Relaxed structures: MgZn7S7Te

One point defect at a time was put into MgZn7S7Te: S vacancy (site 5 of 7); S vacancy (site 6 of 7); Mg-on-Zn antisite (site 2 of 7). The perfect cell has 32 atoms. Its lattice was held, and the atoms relaxed.

MgZn7S7Te (P1), relaxed in HSE06:
32
Lattice="7.2619 -1.9631 -0.0001 0 7.8526 0 0.9225 -1.9631 11.9792" pbc="T T T"
S 4.124 1.963 0.862
S 4.124 5.89 0.862
S 7.355 0 1.289
S 7.355 3.926 1.289
Zn 6.203 -1.963 2.029
Zn 6.203 1.963 2.029
Zn 2.236 1.963 2.243
Zn 2.236 5.89 2.243
Te 2.52 0 3.874
Te 2.52 3.927 3.874
S 5.927 -1.963 4.414
S 5.927 1.963 4.414
Zn 4.805 0 5.104
Zn 4.805 3.926 5.104
Zn 0.655 0 5.654
Zn 0.655 3.926 5.654
S 0.894 1.963 6.95
S 0.894 5.89 6.95
S 4.283 0 7.421
S 4.283 3.926 7.421
Zn 3.036 -1.963 7.998
Zn 3.036 1.963 7.998
Zn 6.4 0 8.504
Zn 6.4 3.926 8.504
S 6.603 -1.963 9.787
S 6.603 1.963 9.787
S 2.621 -1.963 10.338
S 2.621 1.963 10.338
Zn 1.405 0 10.917
Zn 1.405 3.926 10.917
Mg 4.824 -1.963 11.444
Mg 4.824 1.963 11.444

A neutral S vacancy (site 5 of 7) in MgZn7S7Te (P1), 32-atom cell, relaxed in HSE06:
31
Lattice="7.2619 -1.9631 -0.0001 0 7.8526 0 0.9225 -1.9631 11.9792" pbc="T T T"
S 4.134 5.88 0.837
S 4.129 1.935 0.887
S 0.166 2.004 1.292
S 0.176 5.827 1.296
Zn 6.343 5.874 1.495
Zn 6.17 1.942 2.08
Zn 2.309 1.994 2.352
Zn 2.309 5.868 2.35
Te 2.3 0.001 3.981
Te 2.756 3.955 3.987
S 5.975 1.993 4.426
Zn 4.524 0.424 5.241
Zn 5.21 4.407 5.162
Zn 7.333 -2.157 5.562
Zn 0.728 3.851 5.662
S 0.832 1.832 6.872
S 0.899 5.8 6.976
S 4.278 3.887 7.446
S 4.26 -0.012 7.486
Zn 2.961 1.955 7.957
Zn 3.019 5.818 7.991
Zn 6.43 -0.018 8.484
Zn 6.393 3.865 8.505
S 6.607 -1.993 9.786
S 6.618 1.916 9.822
S 2.63 1.944 10.318
S 2.613 -1.972 10.354
Zn 1.413 0.008 10.882
Zn 1.438 3.889 10.893
Mg 4.816 -1.959 11.418
Mg 4.816 1.919 11.436

A neutral S vacancy (site 5 of 7) in MgZn7S7Te (P1), 32-atom cell, relaxed in PBEsol:
31
Lattice="7.1861 -1.9388 0.0081 0.0002 7.7562 -0.0004 0.9261 -1.9397 11.8388" pbc="T T T"
S 4.106 1.91 0.907
S 4.107 5.809 0.871
S 0.181 1.988 1.284
S 0.187 5.749 1.283
Zn 6.294 5.804 1.518
Zn 6.124 1.923 2.075
Zn 2.294 1.968 2.332
Zn 2.284 5.792 2.332
Te 2.269 0 3.953
Te 2.745 3.903 3.96
S 5.915 1.99 4.393
Zn 5.167 4.353 5.101
Zn 4.505 0.381 5.172
Zn 7.241 -2.114 5.5
Zn 0.725 3.807 5.595
S 0.823 1.801 6.777
S 0.89 5.745 6.877
S 4.239 3.84 7.344
S 4.224 -0.022 7.403
Zn 2.934 1.924 7.842
Zn 2.987 5.748 7.888
Zn 6.366 -0.018 8.387
Zn 6.328 3.818 8.401
S 6.557 -1.972 9.661
S 6.565 1.894 9.696
S 2.581 -1.949 10.221
S 2.597 1.92 10.178
Zn 1.403 0.006 10.759
Zn 1.425 3.843 10.765
Mg 4.775 -1.939 11.291
Mg 4.77 1.899 11.311

A neutral S vacancy (site 5 of 7) in MgZn7S7Te (P1), 32-atom cell, relaxed in r2SCAN:
31
Lattice="7.2289 -1.9517 0.0065 0 7.8067 -0.0001 0.9291 -1.9518 11.9092" pbc="T T T"
S 4.12 1.924 0.897
S 4.124 5.847 0.854
S 0.173 1.996 1.287
S 0.18 5.792 1.291
Zn 6.322 5.842 1.501
Zn 6.148 1.933 2.079
Zn 2.301 1.987 2.342
Zn 2.297 5.834 2.339
Te 2.289 0.004 3.962
Te 2.756 3.936 3.972
S 5.958 1.984 4.412
Zn 5.202 4.39 5.133
Zn 4.507 0.422 5.212
Zn 7.291 -2.149 5.529
Zn 0.734 3.826 5.632
S 0.831 1.814 6.829
S 0.902 5.768 6.933
S 4.247 -0.017 7.445
S 4.268 3.862 7.401
Zn 2.95 1.94 7.904
Zn 3.009 5.781 7.942
Zn 6.404 -0.019 8.436
Zn 6.37 3.84 8.456
S 6.589 -1.984 9.726
S 6.599 1.903 9.763
S 2.603 -1.962 10.291
S 2.619 1.933 10.253
Zn 1.411 0.007 10.817
Zn 1.435 3.867 10.828
Mg 4.802 -1.949 11.356
Mg 4.8 1.91 11.375

A neutral S vacancy (site 6 of 7) in MgZn7S7Te (P1), 32-atom cell, relaxed in HSE06:
31
Lattice="7.2619 -1.9631 -0.0001 0 7.8526 0 0.9225 -1.9631 11.9792" pbc="T T T"
S 4.133 1.839 0.789
S 4.11 5.802 0.835
S 7.304 -0.06 1.203
S 0.103 5.842 1.302
Zn 6.198 1.916 2.002
Zn 6.194 5.841 2.021
Zn 2.204 1.9 2.153
Zn 2.247 5.855 2.255
Te 2.506 -0.012 3.869
Te 2.545 3.865 3.863
S 5.921 -1.964 4.424
S 5.936 1.98 4.415
Zn 4.808 0.016 5.079
Zn 4.812 3.934 5.19
Zn 0.674 4.018 5.646
Zn 0.649 0 5.671
S 0.93 2.01 6.941
S 0.878 5.951 7.05
S 4.283 0.046 7.418
S 4.41 3.986 7.537
Zn 3.046 5.852 8.019
Zn 3.076 2.059 8.062
Zn 6.383 0.473 8.253
Zn 6.63 4.329 8.955
S 6.597 2.041 9.87
S 2.483 1.806 10.329
S 2.677 -2.033 10.351
Zn 1.015 -0.229 10.708
Zn 1.451 3.848 10.931
Mg 4.991 -2.102 11.32
Mg 4.713 1.862 11.426

A neutral S vacancy (site 6 of 7) in MgZn7S7Te (P1), 32-atom cell, relaxed in PBEsol:
31
Lattice="7.1861 -1.9388 0.0081 0.0002 7.7562 -0.0004 0.9261 -1.9397 11.8388" pbc="T T T"
S 4.102 1.8 0.801
S 4.077 5.743 0.843
S 7.229 -0.06 1.184
S 0.105 5.771 1.288
Zn 6.139 1.891 1.993
Zn 6.133 5.77 2.009
Zn 2.179 1.873 2.118
Zn 2.225 5.785 2.225
Te 2.485 -0.01 3.831
Te 2.523 3.814 3.825
S 5.866 -1.941 4.381
S 5.883 1.955 4.373
Zn 4.764 0.015 5.029
Zn 4.768 3.885 5.138
Zn 0.645 0.002 5.609
Zn 0.668 3.968 5.593
S 0.938 1.981 6.864
S 0.873 5.881 6.975
S 4.243 0.042 7.34
S 4.387 3.942 7.466
Zn 3.017 5.784 7.929
Zn 3.057 2.035 7.972
Zn 6.327 0.458 8.168
Zn 6.567 4.285 8.852
S 6.54 2.033 9.753
S 2.65 -2.001 10.236
S 2.431 1.771 10.204
Zn 0.997 -0.236 10.559
Zn 1.439 3.806 10.801
Mg 5.016 -2.078 11.129
Mg 4.655 1.836 11.303

A neutral S vacancy (site 6 of 7) in MgZn7S7Te (P1), 32-atom cell, relaxed in r2SCAN:
31
Lattice="7.2289 -1.9517 0.0065 0 7.8067 -0.0001 0.9291 -1.9518 11.9092" pbc="T T T"
S 4.121 1.823 0.796
S 4.095 5.77 0.84
S 7.275 -0.063 1.197
S 0.105 5.806 1.294
Zn 6.174 1.901 1.998
Zn 6.167 5.805 2.016
Zn 2.194 1.886 2.141
Zn 2.236 5.819 2.24
Te 2.538 3.842 3.847
Te 2.499 -0.015 3.85
S 5.902 -1.954 4.405
S 5.917 1.967 4.397
Zn 4.791 0.014 5.052
Zn 4.796 3.91 5.166
Zn 0.649 0.001 5.641
Zn 0.674 3.996 5.62
S 0.934 1.997 6.904
S 0.879 5.919 7.014
S 4.27 0.046 7.38
S 4.405 3.966 7.503
Zn 3.069 2.051 8.017
Zn 3.037 5.817 7.972
Zn 6.358 0.483 8.2
Zn 6.623 4.327 8.926
S 6.578 2.037 9.81
S 2.67 -2.023 10.293
S 2.466 1.787 10.267
Zn 1.001 -0.241 10.629
Zn 1.448 3.823 10.863
Mg 4.996 -2.09 11.236
Mg 4.693 1.849 11.362

A neutral Mg-on-Zn antisite (site 2 of 7) in MgZn7S7Te (P1), 32-atom cell, relaxed in HSE06:
32
Lattice="7.2619 -1.9631 -0.0001 0 7.8526 0 0.9225 -1.9631 11.9792" pbc="T T T"
S 4.123 1.958 0.856
S 4.114 5.895 0.852
S 0.098 1.96 1.272
S 7.342 3.929 1.283
Zn 6.199 -1.949 2.003
Zn 6.208 1.949 2.008
Zn 2.232 1.963 2.235
Zn 2.221 5.891 2.231
Te 2.525 3.929 3.85
Te 2.528 -0.002 3.863
S 5.971 -1.902 4.38
S 5.966 1.901 4.383
Zn 4.803 -0.002 5.099
Mg 4.893 3.927 5.162
Zn 0.677 0.021 5.647
Zn 0.681 3.905 5.637
S 0.864 5.889 6.936
S 0.898 1.964 6.961
S 4.27 -0.003 7.418
S 4.249 3.929 7.517
Zn 3.002 -1.951 8.013
Zn 3.024 1.951 8.029
Zn 6.389 -0.001 8.498
Zn 6.396 3.927 8.531
S 6.598 -1.955 9.788
S 6.601 1.955 9.788
S 2.601 -1.958 10.344
S 2.615 1.958 10.357
Zn 1.395 0.003 10.918
Zn 1.399 3.923 10.918
Mg 4.811 -1.961 11.434
Mg 4.823 1.961 11.447

A neutral Mg-on-Zn antisite (site 2 of 7) in MgZn7S7Te (P1), 32-atom cell, relaxed in PBEsol:
32
Lattice="7.1861 -1.9388 0.0081 0.0002 7.7562 -0.0004 0.9261 -1.9397 11.8388" pbc="T T T"
S 4.095 1.933 0.874
S 4.086 5.825 0.87
S 0.103 1.936 1.254
S 7.269 3.88 1.274
Zn 6.147 -1.924 1.99
Zn 6.156 1.923 1.995
Zn 2.208 1.942 2.208
Zn 2.196 5.818 2.201
Te 2.508 -0.001 3.82
Te 2.518 3.883 3.81
S 5.93 -1.86 4.33
S 5.928 1.857 4.333
Zn 4.756 -0.002 5.044
Mg 4.875 3.877 5.125
Zn 0.679 0.024 5.583
Zn 0.689 3.853 5.57
S 0.856 5.816 6.849
S 0.898 1.94 6.879
S 4.227 -0.005 7.333
S 4.198 3.881 7.462
Zn 2.964 -1.923 7.918
Zn 2.991 1.921 7.938
Zn 6.322 -0.001 8.391
Zn 6.331 3.879 8.432
S 6.547 -1.929 9.662
S 6.551 1.929 9.661
S 2.561 -1.932 10.219
S 2.581 1.931 10.236
Zn 1.38 0.004 10.788
Zn 1.387 3.873 10.787
Mg 4.763 -1.936 11.299
Mg 4.782 1.937 11.316

A neutral Mg-on-Zn antisite (site 2 of 7) in MgZn7S7Te (P1), 32-atom cell, relaxed in r2SCAN:
32
Lattice="7.2289 -1.9517 0.0065 0 7.8067 -0.0001 0.9291 -1.9518 11.9092" pbc="T T T"
S 4.111 1.946 0.864
S 4.102 5.861 0.86
S 0.102 1.949 1.263
S 7.311 3.906 1.282
Zn 6.176 -1.936 1.997
Zn 6.184 1.936 2.002
Zn 2.222 1.953 2.222
Zn 2.21 5.856 2.218
Te 2.522 -0.002 3.842
Te 2.522 3.907 3.83
S 5.958 -1.882 4.359
S 5.953 1.881 4.362
Zn 4.785 -0.002 5.072
Mg 4.886 3.904 5.142
Zn 0.682 0.023 5.616
Zn 0.686 3.88 5.604
S 0.902 1.952 6.922
S 0.865 5.854 6.895
S 4.256 -0.004 7.378
S 4.232 3.906 7.49
Zn 2.988 -1.938 7.968
Zn 3.012 1.937 7.985
Zn 6.364 -0.001 8.446
Zn 6.372 3.904 8.484
S 6.581 -1.942 9.727
S 6.584 1.943 9.727
S 2.587 -1.945 10.284
S 2.604 1.945 10.299
Zn 1.391 0.004 10.852
Zn 1.397 3.899 10.852
Mg 4.794 -1.949 11.368
Mg 4.809 1.95 11.382
